Relaxed structures: Ni2Cu

Films of Ni2Cu were cut with (001), (010), (100) or (110) faces. Each has the bulk's composition, and bare surfaces. Indices refer to the conventional cell of the ordered crystal (C2/c). On the hexagonal axes of the simpler crystal in which Ni and Cu aren't told apart, (001) is of the type {0001}, (010) is of the type {10-10}, (100) is of the type {11-22} and (110) is of the type {11-21}. The in-plane lattice was held at the bulk's, and all atoms relaxed.

Ni2Cu (C2/c), spin-polarized, relaxed in PBEsol:
{"group": "C2/c", "cell": {"a": 7.403, "b": 4.279, "c": 4.708, "beta": 120.76}, "sites": [["Cu", "4e", 0, 0.4152, 0.25], ["Ni", "8f", 0.1663, 0.0825, 0.7524]]}

The (001) surface of Ni2Cu (C2/c), 10.1 Å film, spin-polarized, relaxed in PBEsol:
15
Lattice="4.2752 0 0 -2.1339 3.7045 0 0 0 21.1111" pbc="T T F"
Cu 0.731 2.456 6.459
Ni 2.863 1.211 6.56
Ni -1.413 3.697 6.571
Ni 1.472 1.223 8.523
Cu -0.66 2.446 8.538
Ni 1.463 3.683 8.537
Ni 2.908 1.2 10.559
Ni 0.786 2.427 10.552
Cu -1.352 3.675 10.556
Ni 1.522 1.195 12.588
Ni -0.616 2.414 12.574
Cu 1.512 3.662 12.574
Ni -1.303 3.634 14.54
Ni 0.818 2.394 14.551
Cu 2.961 1.167 14.652

The (010) surface of Ni2Cu (C2/c), 8.6 Å film, spin-polarized, relaxed in PBEsol:
24
Lattice="6.4277 0 0 -0.6753 4.6594 0 0 0 20.1443" pbc="T T F"
Cu -0.169 1.165 6.547
Ni 1.79 2.719 6.666
Ni 3.625 4.27 6.666
Cu -0.506 3.495 7.137
Ni 2.089 0.398 7.184
Ni 4.001 1.932 7.184
Ni 5.309 0.393 8.667
Ni 0.781 1.937 8.667
Cu 2.707 3.495 8.725
Ni 4.962 2.727 9.32
Ni 0.453 4.262 9.32
Cu 3.045 1.165 9.352
Cu -0.169 1.165 10.792
Ni 1.748 2.727 10.825
Ni 3.667 4.262 10.825
Cu -0.506 3.495 11.419
Ni 2.096 0.393 11.477
Ni 3.994 1.937 11.477
Ni 5.303 0.398 12.96
Ni 0.787 1.932 12.96
Cu 2.707 3.495 13.007
Ni 5.004 2.719 13.478
Ni 0.411 4.27 13.478
Cu 3.045 1.165 13.598

The (010) surface of Ni2Cu (C2/c), 8.6 Å film, spin-polarized, relaxed in r2SCAN (doubtful):
24
Lattice="6.4705 -0.0038 0 -0.6825 4.6607 0 0 0 20.1443" pbc="T T F"
Cu -0.171 1.165 6.546
Ni 1.796 2.715 6.667
Ni 3.651 4.272 6.667
Cu -0.512 3.496 7.127
Ni 2.104 0.393 7.171
Ni 4.025 1.933 7.171
Ni 5.34 0.379 8.663
Ni 0.789 1.948 8.663
Cu 2.723 3.494 8.734
Cu 3.065 1.163 9.346
Ni 4.998 2.715 9.319
Ni 0.449 4.273 9.319
Cu -0.171 1.165 10.798
Ni 1.763 2.717 10.825
Ni 3.684 4.271 10.825
Cu -0.512 3.496 11.41
Ni 2.105 0.381 11.482
Ni 4.025 1.946 11.482
Ni 5.34 0.391 12.973
Ni 0.79 1.935 12.973
Cu 2.723 3.494 13.018
Ni 5.031 2.713 13.477
Ni 0.416 4.274 13.477
Cu 3.065 1.163 13.598

The (100) surface of Ni2Cu (C2/c), 9.5 Å film, spin-polarized, relaxed in PBEsol:
18
Lattice="4.7081 0 0 0 4.2789 0 0 0 21.4775" pbc="T T F"
Ni 2.397 1.85 6.627
Ni 0.043 2.429 6.627
Cu 0.714 0.313 7.5
Cu 3.068 3.966 7.5
Ni 3.69 1.781 8.628
Ni 1.336 2.498 8.628
Ni 1.989 0.353 9.676
Ni 4.343 3.926 9.676
Cu 0.255 1.775 10.739
Cu 2.609 2.504 10.739
Ni 3.229 0.353 11.801
Ni 0.875 3.926 11.801
Ni 1.528 1.781 12.849
Ni 3.882 2.498 12.849
Cu 4.504 0.313 13.977
Cu 2.15 3.966 13.977
Ni 2.821 1.85 14.851
Ni 0.467 2.429 14.851

The (100) surface of Ni2Cu (C2/c), 9.5 Å film, spin-polarized, relaxed in r2SCAN (doubtful):
18
Lattice="4.7104 0 0 0 4.3004 0 0 0 21.4775" pbc="T T F"
Ni 2.457 1.826 6.594
Ni 0.102 2.475 6.594
Cu 0.727 0.332 7.483
Cu 3.082 3.968 7.483
Ni 3.707 1.793 8.607
Ni 1.352 2.507 8.607
Ni 2.002 0.362 9.666
Ni 4.358 3.939 9.666
Cu 0.255 1.78 10.739
Cu 2.61 2.521 10.739
Ni 3.218 0.362 11.811
Ni 0.863 3.939 11.811
Ni 1.514 1.793 12.87
Ni 3.869 2.507 12.87
Cu 4.494 0.332 13.995
Cu 2.139 3.968 13.995
Ni 2.764 1.826 14.884
Ni 0.409 2.475 14.884

The (110) surface of Ni2Cu (C2/c), 10.7 Å film, spin-polarized, relaxed in PBEsol:
18
Lattice="4.7081 0 0 -1.8931 3.8332 0 0 0 23.0488" pbc="T T F"
Cu 3.595 1.375 6.593
Ni 0.556 3.096 7.178
Ni 2.927 3.444 7.678
Ni 1.776 1.323 8.197
Ni -0.551 1.697 8.877
Cu 1.187 3.383 9.468
Cu -1.163 3.789 10.051
Ni 2.446 1.628 10.635
Ni 0.092 2.016 11.227
Ni 1.801 3.704 11.822
Ni 1.34 0.258 12.414
Cu 3.057 1.931 12.998
Cu 0.706 2.336 13.581
Ni 4.338 0.189 14.172
Ni 2.01 0.563 14.851
Ni -1.034 2.275 15.371
Ni 1.338 2.624 15.871
Cu 0.191 0.511 16.456

The (110) surface of Ni2Cu (C2/c), 10.7 Å film, spin-polarized, relaxed in r2SCAN (doubtful):
18
Lattice="4.7104 0.0058 0 -1.8893 3.8537 0 0 0 23.0488" pbc="T T F"
Cu 3.638 1.422 6.564
Ni 0.596 3.151 7.129
Ni 2.948 3.483 7.671
Ni 1.794 1.352 8.155
Ni -0.524 1.705 8.868
Cu 1.199 3.414 9.457
Cu -1.145 3.813 10.047
Ni 2.459 1.65 10.625
Ni 0.096 2.029 11.226
Ni 1.805 3.727 11.823
Ni 1.332 0.253 12.424
Cu 3.047 1.942 13.002
Cu 0.702 2.341 13.592
Ni 4.314 0.197 14.18
Ni 1.996 0.551 14.894
Ni -1.047 2.273 15.378
Ni 1.305 2.605 15.919
Cu 0.152 0.481 16.484
